Computed properties of CdSnPBi (R3m)

CdSnPBi was modelled from CdSnSbBi (R3m; itself made from GaSb by substitution) by replacing Sb by P.

Structure relaxed by PBE in the program GPAW. Relaxed separately: the machine-learned potential PET-OMAD-S.

Computing times, on virtual CPUs of a shared server
Method | k-points | One run
PBE (GPAW) | 9×9×9 | 3.3 min on 6 CPUs
PET-OMAD-S | n/a | under 1 s on 1 CPU
One run is the wall time to compute the 4-atom cell from scratch, at fixed geometry with those k-points, plus any analysis of its bands, orbitals and charges, which differs between methods.

The density of states is a broadened average over interpolated bands, and can be 20% or more from the value at the Fermi level itself. The orbitals' densities at the program's own Fermi level add up to more than the PBE density of states. Two such values in three are over 10% too low, and some by half. The formation energy's elemental references include orthorhombic P.

The crystal is trigonal, R3m (No. 160, hexagonal axes), with a = 4.472 Å, c = 22.367 Å. Its sites are Cd 3a (0, 0, 0.5211); Sn 3a (0, 0, 0.9819); P 3a (0, 0, 0.8691); Bi 3a (0, 0, 0.3779).

Method | Formation energy (eV/atom) | Volume per atom (Å³) | Bulk modulus (GPa) | Density of states at E_F (states/eV per atom)
PBE | −0.023 | 32.28 | n/a | 0.05
PET-OMAD-S | 0.027 | 30.63 | 40 | n/a

It has no band gap in PBE.

At 0 K, PET-OMAD-S finds no imaginary vibration in a supercell of 16 atoms.